Relaxed structures: MnFe2PtNi2

One point defect at a time was put into MnFe2PtNi2: Ni-on-Mn antisite; Pt vacancy. The perfect cell has 36 atoms. Its lattice was held, and the atoms relaxed.

MnFe2PtNi2 (Pmmm), spin-polarized, relaxed in r2SCAN:
{"group": "Pmmm", "cell": {"a": 2.677, "b": 3.507, "c": 7.938}, "sites": [["Fe", "2q", 0, 0, 0.1789], ["Mn", "1c", 0, 0, 0.5], ["Ni", "2t", 0.5, 0.5, 0.3356], ["Pt", "1f", 0.5, 0.5, 0]]}

MnFe2PtNi2 (Pmmm), spin-polarized, relaxed in PBEsol:
{"group": "Pmmm", "cell": {"a": 2.595, "b": 3.546, "c": 7.654}, "sites": [["Fe", "2q", 0, 0, 0.1819], ["Mn", "1c", 0, 0, 0.5], ["Ni", "2t", 0.5, 0.5, 0.3389], ["Pt", "1f", 0.5, 0.5, 0]]}

A neutral Ni-on-Mn antisite in MnFe2PtNi2 (Pmmm), 36-atom cell, spin-polarized, relaxed in r2SCAN (doubtful):
{"group": "Fmmm", "cell": {"a": 7.015, "b": 15.875, "c": 16.062}, "sites": [["Fe", "8h", 0, 0.1543, 0.5], ["Fe", "8h", 0, 0.1616, 0], ["Fe", "16m", 0, 0.16, 0.1658], ["Fe", "16m", 0, 0.161, 0.3328], ["Mn", "4a", 0, 0, 0], ["Mn", "8i", 0, 0, 0.1685], ["Mn", "8i", 0, 0, 0.3371], ["Ni", "4b", 0, 0, 0.5], ["Ni", "16k", 0.25, 0.0819, 0.25], ["Ni", "32p", 0.2488, 0.0809, 0.0828], ["Pt", "8f", 0.25, 0.25, 0.25], ["Pt", "16j", 0.25, 0.25, 0.083]]}

A neutral Ni-on-Mn antisite in MnFe2PtNi2 (Pmmm), 36-atom cell, spin-polarized, relaxed in PBEsol:
{"group": "Fmmm", "cell": {"a": 7.092, "b": 15.307, "c": 15.568}, "sites": [["Fe", "8h", 0, 0.1577, 0], ["Fe", "8h", 0, 0.1597, 0.5], ["Fe", "16m", 0, 0.1587, 0.3338], ["Fe", "16m", 0, 0.1594, 0.1671], ["Mn", "4b", 0, 0, 0.5], ["Mn", "8i", 0, 0, 0.1658], ["Mn", "8i", 0, 0, 0.3326], ["Ni", "4a", 0, 0, 0], ["Ni", "16k", 0.25, 0.0806, 0.25], ["Ni", "32p", 0.2493, 0.08, 0.4169], ["Pt", "8f", 0.25, 0.25, 0.25], ["Pt", "16j", 0.25, 0.25, 0.0834]]}

A neutral Pt vacancy in MnFe2PtNi2 (Pmmm), 36-atom cell, spin-polarized, relaxed in r2SCAN:
{"group": "Fmmm", "cell": {"a": 7.015, "b": 15.875, "c": 16.062}, "sites": [["Fe", "16k", 0.25, 0.0889, 0.25], ["Fe", "32p", 0.2429, 0.0877, 0.4185], ["Mn", "8f", 0.25, 0.25, 0.25], ["Mn", "16j", 0.25, 0.25, 0.0834], ["Ni", "8h", 0, 0.1663, 0], ["Ni", "8h", 0, 0.168, 0.5], ["Ni", "16m", 0, 0.1671, 0.3344], ["Ni", "16m", 0, 0.1677, 0.1663], ["Pt", "4a", 0, 0, 0], ["Pt", "8i", 0, 0, 0.1661], ["Pt", "8i", 0, 0, 0.3368]]}

A neutral Pt vacancy in MnFe2PtNi2 (Pmmm), 36-atom cell, spin-polarized, relaxed in PBEsol:
{"group": "Fmmm", "cell": {"a": 7.092, "b": 15.307, "c": 15.568}, "sites": [["Fe", "16k", 0.25, 0.0903, 0.25], ["Fe", "32p", 0.2463, 0.0894, 0.0814], ["Mn", "8f", 0.25, 0.25, 0.25], ["Mn", "16j", 0.25, 0.25, 0.0832], ["Ni", "8h", 0, 0.1674, 0], ["Ni", "8h", 0, 0.169, 0.5], ["Ni", "16m", 0, 0.1685, 0.1654], ["Ni", "16m", 0, 0.1691, 0.3336], ["Pt", "4b", 0, 0, 0.5], ["Pt", "8i", 0, 0, 0.1597], ["Pt", "8i", 0, 0, 0.3323]]}
